Relaxed structures: SiGe

A uniaxial stress strained SiGe along [1-100]. Positive strain is tensile. The atoms and the rest of the lattice relaxed, so that the only stress is the imposed one.

SiGe (P63mc), -0.75% uniaxial strain along [1-100], relaxed in PBEsol (VASP):
{"group": "Cmc2_1", "cell": {"a": 3.907, "b": 6.703, "c": 6.446}, "sites": [["Ge", "4a", 0, 0.3328, 0.9993], ["Si", "4a", 0, 0.3329, 0.6257]]}

SiGe (P63mc), -1.5% uniaxial strain along [1-100], relaxed in PBEsol (VASP):
{"group": "Cmc2_1", "cell": {"a": 3.915, "b": 6.653, "c": 6.452}, "sites": [["Ge", "4a", 0, 0.3322, 0.9991], ["Si", "4a", 0, 0.3325, 0.6259]]}

SiGe (P63mc), -2.25% uniaxial strain along [1-100], relaxed in PBEsol (VASP):
{"group": "Cmc2_1", "cell": {"a": 3.924, "b": 6.602, "c": 6.457}, "sites": [["Ge", "4a", 0, 0.3315, 0.9988], ["Si", "4a", 0, 0.332, 0.6262]]}

SiGe (P63mc), -2.25% uniaxial strain along [1-100], other dimensions held, relaxed in PBEsol (VASP):
{"group": "Cmc2_1", "cell": {"a": 3.899, "b": 6.602, "c": 6.441}, "sites": [["Ge", "4a", 0, 0.3319, 0.9987], ["Si", "4a", 0, 0.3323, 0.6263]]}
